Relaxed structures: GaS

In a sheet of GaS, one Ga atom in 18 was replaced by Zn or Cd. All runs used one cell of 36 atoms, in which the atoms and the in-plane lattice relaxed.

Zn substituting for Ga in a sheet of GaS, 1 in 18, spin-polarized, relaxed in PBEsol (GPAW):
36
Lattice="10.809 0 0 -5.4045 9.3609 0 0 0 17.6568" pbc="T T F"
S 7.206 2.089 6.476
S -1.809 5.196 6.476
S 1.802 5.204 6.489
S 5.412 5.196 6.476
S 0.003 8.319 6.489
S 3.6 8.319 6.489
S -0.001 2.081 6.583
S 3.604 2.081 6.583
S -3.603 8.32 6.583
Ga 5.443 1.026 7.607
Ga 8.969 1.026 7.607
Ga -0.007 4.201 7.607
Ga 3.61 4.201 7.607
Ga 7.206 4.16 7.598
Ga -1.77 7.254 7.607
Ga 1.802 7.281 7.591
Ga 5.373 7.254 7.607
Ga 1.801 1.04 7.657
Ga 5.43 1.039 10.048
Ga 8.982 1.039 10.048
Ga -0.012 4.184 10.048
Ga 3.615 4.184 10.048
Ga -1.787 7.259 10.048
Ga 1.802 7.281 10.043
Ga 5.39 7.259 10.048
Ga 7.206 4.16 10.055
Zn 1.801 1.04 10.219
S -0.035 2.1 11.069
S 3.638 2.1 11.069
S 1.801 5.205 11.137
S -3.603 8.28 11.069
S 0.004 8.319 11.137
S 3.599 8.319 11.137
S 7.206 2.086 11.156
S -1.807 5.198 11.156
S 5.41 5.198 11.156

Cd substituting for Ga in a sheet of GaS, 1 in 18, spin-polarized, relaxed in PBEsol (GPAW):
36
Lattice="10.8559 0 0 -5.4279 9.4015 0 0 0 17.6568" pbc="T T F"
S -0.033 2.108 6.524
S 3.652 2.108 6.524
S 7.237 2.096 6.496
S -1.816 5.219 6.496
S 1.809 5.224 6.508
S 5.434 5.219 6.496
S -3.619 8.319 6.524
S 0.001 8.357 6.508
S 3.618 8.357 6.508
Ga 1.809 1.045 7.467
Ga 5.459 1.035 7.614
Ga 9.016 1.035 7.614
Ga -0.007 4.21 7.614
Ga 3.626 4.21 7.614
Ga 7.237 4.178 7.609
Ga -1.785 7.29 7.614
Ga 1.809 7.312 7.6
Ga 5.404 7.29 7.614
Ga 1.809 7.312 10.047
Cd 1.809 1.045 10.123
Ga 5.45 1.06 10.059
Ga 9.025 1.06 10.059
Ga -0.024 4.189 10.059
Ga 3.643 4.189 10.059
Ga 7.237 4.178 10.065
Ga -1.812 7.286 10.059
Ga 5.431 7.286 10.059
S 7.237 2.092 11.147
S -1.812 5.222 11.147
S 1.809 5.221 11.118
S 5.43 5.222 11.147
S -0.001 8.358 11.118
S 3.62 8.358 11.118
S -0.129 2.163 11.166
S 3.747 2.163 11.166
S -3.619 8.208 11.166
